Relaxed structures: Ru3RhPt

The amount of Pd in Ru3RhPt was varied, by putting it in place of one Rh atom (next to 6 Rh and 6 Ru) in cells of 30 and 20 atoms. In each cell the atoms and the lattice relaxed.

Ru3RhPt (P3m1), relaxed in r2SCAN+D3(BJ)-ATM:
{"group": "P3m1", "cell": {"a": 2.714, "c": 21.702}, "sites": [["Pt", "1b", "1/3", "2/3", 0.147], ["Pt", "1b", "1/3", "2/3", 0.3512], ["Rh", "1a", 0, 0, 0.4581], ["Rh", "1a", 0, 0, 0.8485], ["Ru", "1a", 0, 0, 0.042], ["Ru", "1a", 0, 0, 0.2496], ["Ru", "1a", 0, 0, 0.6518], ["Ru", "1b", "1/3", "2/3", 0.5556], ["Ru", "1b", "1/3", "2/3", 0.7482], ["Ru", "1b", "1/3", "2/3", 0.948]]}

Pd substituting for Rh (next to 6 Rh and 6 Ru) in Ru3RhPt (P3m1), 16.7% Pd, relaxed in r2SCAN:
{"group": "P31m", "cell": {"a": 4.711, "c": 21.802}, "sites": [["Pd", "1a", 0, 0, 0.1517], ["Pt", "3c", 0, 0.3333, 0.649], ["Pt", "3c", 0, 0.3333, 0.8526], ["Rh", "1a", 0, 0, 0.5421], ["Rh", "2b", "1/3", "2/3", 0.1516], ["Rh", "2b", "1/3", "2/3", 0.5422], ["Ru", "1a", 0, 0, 0.3485], ["Ru", "1a", 0, 0, 0.7505], ["Ru", "1a", 0, 0, 0.9576], ["Ru", "2b", "1/3", "2/3", 0.3488], ["Ru", "2b", "1/3", "2/3", 0.7505], ["Ru", "2b", "1/3", "2/3", 0.9573], ["Ru", "3c", 0, 0.3332, 0.4446], ["Ru", "3c", 0, 0.3341, 0.0503], ["Ru", "3c", 0, 0.3344, 0.2531]]}

Pd substituting for Rh (next to 6 Rh and 6 Ru) in Ru3RhPt (P3m1), 16.7% Pd, relaxed in PBEsol:
{"group": "P31m", "cell": {"a": 4.688, "c": 21.691}, "sites": [["Pd", "1a", 0, 0, 0.1516], ["Pt", "3c", 0, 0.3333, 0.649], ["Pt", "3c", 0, 0.3333, 0.8526], ["Rh", "1a", 0, 0, 0.5425], ["Rh", "2b", "1/3", "2/3", 0.1515], ["Rh", "2b", "1/3", "2/3", 0.5426], ["Ru", "1a", 0, 0, 0.3486], ["Ru", "1a", 0, 0, 0.7503], ["Ru", "1a", 0, 0, 0.9572], ["Ru", "2b", "1/3", "2/3", 0.3488], ["Ru", "2b", "1/3", "2/3", 0.7504], ["Ru", "2b", "1/3", "2/3", 0.957], ["Ru", "3c", 0, 0.3333, 0.4449], ["Ru", "3c", 0, 0.3341, 0.0505], ["Ru", "3c", 0, 0.3344, 0.2528]]}

Pd substituting for Rh (next to 6 Rh and 6 Ru) in Ru3RhPt (P3m1), 16.7% Pd, relaxed in r2SCAN+D3(BJ)-ATM:
{"group": "P31m", "cell": {"a": 4.702, "c": 21.761}, "sites": [["Pd", "1a", 0, 0, 0.1517], ["Pt", "3c", 0, 0.3333, 0.649], ["Pt", "3c", 0, 0.3333, 0.8526], ["Rh", "1a", 0, 0, 0.5422], ["Rh", "2b", "1/3", "2/3", 0.1516], ["Rh", "2b", "1/3", "2/3", 0.5423], ["Ru", "1a", 0, 0, 0.3485], ["Ru", "1a", 0, 0, 0.7504], ["Ru", "1a", 0, 0, 0.9575], ["Ru", "2b", "1/3", "2/3", 0.3488], ["Ru", "2b", "1/3", "2/3", 0.7505], ["Ru", "2b", "1/3", "2/3", 0.9573], ["Ru", "3c", 0, 0.3332, 0.4446], ["Ru", "3c", 0, 0.3341, 0.0504], ["Ru", "3c", 0, 0.3343, 0.2531]]}

Pd substituting for Rh (next to 6 Rh and 6 Ru) in Ru3RhPt (P3m1), 16.7% Pd, relaxed in HSE06:
{"group": "P31m", "cell": {"a": 4.678, "c": 21.707}, "sites": [["Pd", "1a", 0, 0, 0.152], ["Pt", "3c", 0, 0.3333, 0.6494], ["Pt", "3c", 0, 0.3333, 0.8525], ["Rh", "1a", 0, 0, 0.5413], ["Rh", "2b", "1/3", "2/3", 0.1518], ["Rh", "2b", "1/3", "2/3", 0.5414], ["Ru", "1a", 0, 0, 0.3484], ["Ru", "1a", 0, 0, 0.7506], ["Ru", "1a", 0, 0, 0.9582], ["Ru", "2b", "1/3", "2/3", 0.3486], ["Ru", "2b", "1/3", "2/3", 0.7506], ["Ru", "2b", "1/3", "2/3", 0.9581], ["Ru", "3c", 0, 0.3332, 0.0501], ["Ru", "3c", 0, 0.3333, 0.4438], ["Ru", "3c", 0, 0.3337, 0.2538]]}

Pd substituting for Rh (next to 6 Rh and 6 Ru) in Ru3RhPt (P3m1), 25% Pd, relaxed in r2SCAN:
20
Lattice="2.7213 0 0 -1.3607 2.3568 0 0 0 43.6125" pbc="T T T"
Ru 1.361 0.786 0.9
Pt 0 0 3.183
Ru 1.361 0.786 5.41
Pt 0 0 7.618
Rh 1.361 0.786 9.943
Ru 0 0 12.067
Ru 1.361 0.786 14.159
Ru 0 0 16.218
Pd 1.361 0.786 18.496
Ru 0 0 20.768
Ru 1.361 0.786 22.784
Pt 0 0 25.067
Ru 1.361 0.786 27.292
Pt 0 0 29.501
Rh 1.361 0.786 31.827
Ru 0 0 33.945
Ru 1.361 0.786 36.036
Ru 0 0 38.13
Rh 1.361 0.786 40.308
Ru 0 0 42.472

Pd substituting for Rh (next to 6 Rh and 6 Ru) in Ru3RhPt (P3m1), 25% Pd, relaxed in PBEsol:
20
Lattice="2.7084 0 0 -1.3542 2.3456 0 0 0 43.3826" pbc="T T T"
Ru 1.354 0.782 0.907
Pt 0 0 3.171
Ru 1.354 0.782 5.387
Pt 0 0 7.583
Rh 1.354 0.782 9.885
Ru 0 0 12.001
Ru 1.354 0.782 14.088
Ru 0 0 16.146
Pd 1.354 0.782 18.4
Ru 0 0 20.649
Ru 1.354 0.782 22.666
Pt 0 0 24.931
Ru 1.354 0.782 27.145
Pt 0 0 29.342
Rh 1.354 0.782 31.646
Ru 0 0 33.757
Ru 1.354 0.782 35.842
Ru 0 0 37.932
Rh 1.354 0.782 40.098
Ru 0 0 42.25

Pd substituting for Rh (next to 6 Rh and 6 Ru) in Ru3RhPt (P3m1), 25% Pd, relaxed in r2SCAN+D3(BJ)-ATM:
20
Lattice="2.7162 0 0 -1.3581 2.3523 0 0 0 43.529" pbc="T T T"
Ru 1.358 0.784 0.901
Pt 0 0 3.178
Ru 1.358 0.784 5.401
Pt 0 0 7.606
Rh 1.358 0.784 9.923
Ru 0 0 12.044
Ru 1.358 0.784 14.133
Ru 0 0 16.19
Pd 1.358 0.784 18.46
Ru 0 0 20.725
Ru 1.358 0.784 22.74
Pt 0 0 25.018
Ru 1.358 0.784 27.239
Pt 0 0 29.444
Rh 1.358 0.784 31.763
Ru 0 0 33.878
Ru 1.358 0.784 35.966
Ru 0 0 38.057
Rh 1.358 0.784 40.231
Ru 0 0 42.391

Pd substituting for Rh (next to 6 Rh and 6 Ru) in Ru3RhPt (P3m1), 25% Pd, relaxed in HSE06:
20
Lattice="2.7014 0 0 -1.3507 2.3395 0 0 0 43.5014" pbc="T T T"
Ru 1.351 0.78 0.876
Pt 0 0 3.17
Ru 1.351 0.78 5.382
Pt 0 0 7.582
Rh 1.351 0.78 9.933
Ru 0 0 12.056
Ru 1.351 0.78 14.123
Ru 0 0 16.156
Pd 1.351 0.78 18.442
Ru 0 0 20.729
Ru 1.351 0.78 22.709
Pt 0 0 25.011
Ru 1.351 0.78 27.221
Pt 0 0 29.423
Rh 1.351 0.78 31.771
Ru 0 0 33.888
Ru 1.351 0.78 35.951
Ru 0 0 38.019
Rh 1.351 0.78 40.199
Ru 0 0 42.373
